Computed properties of In2B3As2Sb3 (Imm2)

In2B3As2Sb3 was modelled from In2Ga3As2Sb3 (Imm2; itself made from GaSb by substitution) by replacing Ga by B.

The geometry is from r2SCAN (our DFT code, 500 eV cutoff) under symmetry constraints. Values from PBEsol (our DFT code) and the machine-learned potential PET-MAD-S 1.6 follow a separate relaxation.

Computing times, on virtual CPUs of a shared AMD EPYC server
Method | k-points | One run
r2SCAN (our DFT code) | 8×8×8 | 3.2 min on 1 CPU
PBEsol (our DFT code) | 8×8×8 | 1.9 min on 1 CPU
r2SCAN+rVV10 (VASP) | 8×8×8 | not given
HSE06 (our DFT code) | 8×8×8 | 83 s on 16 CPUs
PET-MAD-S 1.6 | n/a | under 1 s on 1 CPU
One run is the wall time to compute the 10-atom cell from scratch, at fixed geometry with those k-points, plus any analysis of its bands, orbitals and charges, which differs between methods.

The density of states is a broadened average over interpolated bands, and can be 20% or more from the value at the Fermi level itself.

data_In2B3As2Sb3
_symmetry_space_group_name_H-M 'Imm2'
_symmetry_Int_Tables_number 44
_cell_length_a 3.854
_cell_length_b 3.908
_cell_length_c 29.244
_cell_angle_alpha 90
_cell_angle_beta 90
_cell_angle_gamma 90
loop_
_atom_site_label
_atom_site_fract_x
_atom_site_fract_y
_atom_site_fract_z
B1 0 0 0.008
B2 0 0 0.2013
B3 0 0 0.7885
As1 0 0.5 0.0453
As2 0.5 0 0.1631
In1 0 0 0.6045
In2 0 0 0.3991
Sb1 0 0.5 0.2444
Sb2 0.5 0 0.3314
Sb3 0 0.5 0.4644

Property | r2SCAN | PBEsol | PET-MAD-S 1.6
Formation energy (eV/atom) | 0.265 | 0.345 | 0.230
Volume per atom (Å³) | 22.02 | 21.56 | 21.73
Bulk modulus (GPa) | n/a | n/a | 73
Density of states at E_F (states/eV per atom) | 0.13 | 0.20 | n/a
Highest phonon at Γ (cm⁻¹) | 559 | n/a | 571

It has no band gap in r2SCAN.

At 0 K, r2SCAN finds no imaginary vibration at the zone centre, though PBEsol finds a vibration that is very soft or unstable. In r2SCAN it is unstable against its elements.